Relaxed structures: LaYCu2Sb4

A uniaxial stress strained LaYCu2Sb4 along [100]. Positive strain is tensile. The atoms and the rest of the lattice relaxed, so that the only stress is the imposed one.

LaYCu2Sb4 (P4mm), relaxed in r2SCAN (VASP):
{"group": "P4mm", "cell": {"a": 4.315, "c": 10.315}, "sites": [["Cu", "2c", 0, 0.5, 0.4932], ["La", "1b", 0.5, 0.5, 0.7548], ["Sb", "1a", 0, 0, 0.6438], ["Sb", "1b", 0.5, 0.5, 0.3436], ["Sb", "2c", 0, 0.5, 0.0103], ["Y", "1a", 0, 0, 0.2508]]}

LaYCu2Sb4 (P4mm), relaxed in LDA (CP2K):
{"group": "P4mm", "cell": {"a": 4.284, "c": 9.87}, "sites": [["Cu", "2c", 0, 0.5, 0.4924], ["La", "1b", 0.5, 0.5, 0.7518], ["Sb", "1a", 0, 0, 0.6459], ["Sb", "1b", 0.5, 0.5, 0.3395], ["Sb", "2c", 0, 0.5, 0.0114], ["Y", "1a", 0, 0, 0.2551]]}

LaYCu2Sb4 (P4mm), -2.4% uniaxial strain along [100], relaxed in r2SCAN (VASP):
{"group": "Pmm2", "cell": {"a": 4.211, "b": 4.332, "c": 10.446}, "sites": [["Cu", "1b", 0, 0.5, 0.4954], ["Cu", "1c", 0.5, 0, 0.4915], ["La", "1d", 0.5, 0.5, 0.7562], ["Sb", "1a", 0, 0, 0.644], ["Sb", "1b", 0, 0.5, 0.0109], ["Sb", "1c", 0.5, 0, 0.0097], ["Sb", "1d", 0.5, 0.5, 0.3429], ["Y", "1a", 0, 0, 0.2494]]}

LaYCu2Sb4 (P4mm), -2.4% uniaxial strain along [100], relaxed in PBEsol (VASP):
{"group": "Pmm2", "cell": {"a": 4.194, "b": 4.321, "c": 10.071}, "sites": [["Cu", "1b", 0, 0.5, 0.4953], ["Cu", "1c", 0.5, 0, 0.4916], ["La", "1d", 0.5, 0.5, 0.7533], ["Sb", "1a", 0, 0, 0.6473], ["Sb", "1b", 0, 0.5, 0.0112], ["Sb", "1c", 0.5, 0, 0.0092], ["Sb", "1d", 0.5, 0.5, 0.3392], ["Y", "1a", 0, 0, 0.2529]]}

LaYCu2Sb4 (P4mm), -2.4% uniaxial strain along [100], relaxed in LDA (CP2K):
{"group": "Pmm2", "cell": {"a": 4.181, "b": 4.307, "c": 9.987}, "sites": [["Cu", "1b", 0, 0.5, 0.4944], ["Cu", "1c", 0.5, 0, 0.4905], ["La", "1d", 0.5, 0.5, 0.7535], ["Sb", "1a", 0, 0, 0.6459], ["Sb", "1b", 0, 0.5, 0.0126], ["Sb", "1c", 0.5, 0, 0.0104], ["Sb", "1d", 0.5, 0.5, 0.339], ["Y", "1a", 0, 0, 0.2537]]}

LaYCu2Sb4 (P4mm), -1.2% uniaxial strain along [100], relaxed in r2SCAN (VASP):
{"group": "Pmm2", "cell": {"a": 4.263, "b": 4.322, "c": 10.382}, "sites": [["Cu", "1b", 0, 0.5, 0.4944], ["Cu", "1c", 0.5, 0, 0.4923], ["La", "1d", 0.5, 0.5, 0.7555], ["Sb", "1a", 0, 0, 0.6439], ["Sb", "1b", 0, 0.5, 0.0106], ["Sb", "1c", 0.5, 0, 0.01], ["Sb", "1d", 0.5, 0.5, 0.3433], ["Y", "1a", 0, 0, 0.25]]}

LaYCu2Sb4 (P4mm), -1.2% uniaxial strain along [100], relaxed in PBEsol (VASP):
{"group": "Pmm2", "cell": {"a": 4.246, "b": 4.308, "c": 10.018}, "sites": [["Cu", "1b", 0, 0.5, 0.4944], ["Cu", "1c", 0.5, 0, 0.4926], ["La", "1d", 0.5, 0.5, 0.7526], ["Sb", "1a", 0, 0, 0.6473], ["Sb", "1b", 0, 0.5, 0.0106], ["Sb", "1c", 0.5, 0, 0.0096], ["Sb", "1d", 0.5, 0.5, 0.3395], ["Y", "1a", 0, 0, 0.2535]]}

LaYCu2Sb4 (P4mm), -1.2% uniaxial strain along [100], relaxed in LDA (CP2K):
{"group": "Pmm2", "cell": {"a": 4.233, "b": 4.295, "c": 9.93}, "sites": [["Cu", "1b", 0, 0.5, 0.4934], ["Cu", "1c", 0.5, 0, 0.4915], ["La", "1d", 0.5, 0.5, 0.7527], ["Sb", "1a", 0, 0, 0.6459], ["Sb", "1b", 0, 0.5, 0.012], ["Sb", "1c", 0.5, 0, 0.0109], ["Sb", "1d", 0.5, 0.5, 0.3393], ["Y", "1a", 0, 0, 0.2544]]}

LaYCu2Sb4 (P4mm), +1.2% uniaxial strain along [100], relaxed in r2SCAN (VASP):
{"group": "Pmm2", "cell": {"a": 4.309, "b": 4.366, "c": 10.245}, "sites": [["Cu", "1b", 0, 0.5, 0.506], ["Cu", "1c", 0.5, 0, 0.5077], ["La", "1d", 0.5, 0.5, 0.2461], ["Sb", "1a", 0, 0, 0.3563], ["Sb", "1b", 0, 0.5, 0.9893], ["Sb", "1c", 0.5, 0, 0.99], ["Sb", "1d", 0.5, 0.5, 0.6561], ["Y", "1a", 0, 0, 0.7485]]}

LaYCu2Sb4 (P4mm), +1.2% uniaxial strain along [100], relaxed in PBEsol (VASP):
{"group": "Pmm2", "cell": {"a": 4.288, "b": 4.349, "c": 9.894}, "sites": [["Cu", "1b", 0, 0.5, 0.5058], ["Cu", "1c", 0.5, 0, 0.5074], ["La", "1d", 0.5, 0.5, 0.2491], ["Sb", "1a", 0, 0, 0.3524], ["Sb", "1b", 0, 0.5, 0.9895], ["Sb", "1c", 0.5, 0, 0.9905], ["Sb", "1d", 0.5, 0.5, 0.6602], ["Y", "1a", 0, 0, 0.7451]]}

LaYCu2Sb4 (P4mm), +1.2% uniaxial strain along [100], relaxed in LDA (CP2K):
{"group": "Pmm2", "cell": {"a": 4.275, "b": 4.336, "c": 9.806}, "sites": [["Cu", "1b", 0, 0.5, 0.5068], ["Cu", "1c", 0.5, 0, 0.5085], ["La", "1d", 0.5, 0.5, 0.249], ["Sb", "1a", 0, 0, 0.3541], ["Sb", "1b", 0, 0.5, 0.988], ["Sb", "1c", 0.5, 0, 0.9892], ["Sb", "1d", 0.5, 0.5, 0.6603], ["Y", "1a", 0, 0, 0.7442]]}

LaYCu2Sb4 (P4mm), +2.4% uniaxial strain along [100], relaxed in r2SCAN (VASP):
{"group": "Pmm2", "cell": {"a": 4.305, "b": 4.418, "c": 10.166}, "sites": [["Cu", "1b", 0, 0.5, 0.5055], ["Cu", "1c", 0.5, 0, 0.5083], ["La", "1d", 0.5, 0.5, 0.247], ["Sb", "1a", 0, 0, 0.3563], ["Sb", "1b", 0, 0.5, 0.9889], ["Sb", "1c", 0.5, 0, 0.9904], ["Sb", "1d", 0.5, 0.5, 0.6558], ["Y", "1a", 0, 0, 0.7477]]}

LaYCu2Sb4 (P4mm), +2.4% uniaxial strain along [100], relaxed in PBEsol (VASP):
{"group": "Pmm2", "cell": {"a": 4.28, "b": 4.4, "c": 9.826}, "sites": [["Cu", "1b", 0, 0.5, 0.5052], ["Cu", "1c", 0.5, 0, 0.5081], ["La", "1d", 0.5, 0.5, 0.2498], ["Sb", "1a", 0, 0, 0.3523], ["Sb", "1b", 0, 0.5, 0.9889], ["Sb", "1c", 0.5, 0, 0.9911], ["Sb", "1d", 0.5, 0.5, 0.6601], ["Y", "1a", 0, 0, 0.7445]]}

LaYCu2Sb4 (P4mm), +2.4% uniaxial strain along [100], relaxed in LDA (CP2K):
{"group": "Pmm2", "cell": {"a": 4.268, "b": 4.387, "c": 9.739}, "sites": [["Cu", "1b", 0, 0.5, 0.5061], ["Cu", "1c", 0.5, 0, 0.5093], ["La", "1d", 0.5, 0.5, 0.2499], ["Sb", "1a", 0, 0, 0.3541], ["Sb", "1b", 0, 0.5, 0.9874], ["Sb", "1c", 0.5, 0, 0.9898], ["Sb", "1d", 0.5, 0.5, 0.66], ["Y", "1a", 0, 0, 0.7434]]}

LaYCu2Sb4 (P4mm), +2.4% uniaxial strain along [100], other dimensions held, relaxed in r2SCAN (VASP):
{"group": "Pmm2", "cell": {"a": 4.314, "b": 4.418, "c": 10.314}, "sites": [["Cu", "1b", 0, 0.5, 0.5053], ["Cu", "1c", 0.5, 0, 0.5083], ["La", "1d", 0.5, 0.5, 0.2464], ["Sb", "1a", 0, 0, 0.3571], ["Sb", "1b", 0, 0.5, 0.9892], ["Sb", "1c", 0.5, 0, 0.9901], ["Sb", "1d", 0.5, 0.5, 0.655], ["Y", "1a", 0, 0, 0.7486]]}

LaYCu2Sb4 (P4mm), +2.4% uniaxial strain along [100], other dimensions held, relaxed in PBEsol (VASP):
{"group": "Pmm2", "cell": {"a": 4.297, "b": 4.4, "c": 9.958}, "sites": [["Cu", "1b", 0, 0.5, 0.5054], ["Cu", "1c", 0.5, 0, 0.508], ["La", "1d", 0.5, 0.5, 0.2493], ["Sb", "1a", 0, 0, 0.3536], ["Sb", "1b", 0, 0.5, 0.9891], ["Sb", "1c", 0.5, 0, 0.9906], ["Sb", "1d", 0.5, 0.5, 0.659], ["Y", "1a", 0, 0, 0.7451]]}

LaYCu2Sb4 (P4mm), +2.4% uniaxial strain along [100], other dimensions held, relaxed in LDA (CP2K):
{"group": "Pmm2", "cell": {"a": 4.284, "b": 4.387, "c": 9.87}, "sites": [["Cu", "1b", 0, 0.5, 0.5063], ["Cu", "1c", 0.5, 0, 0.5091], ["La", "1d", 0.5, 0.5, 0.2492], ["Sb", "1a", 0, 0, 0.3552], ["Sb", "1b", 0, 0.5, 0.9876], ["Sb", "1c", 0.5, 0, 0.9894], ["Sb", "1d", 0.5, 0.5, 0.659], ["Y", "1a", 0, 0, 0.7442]]}
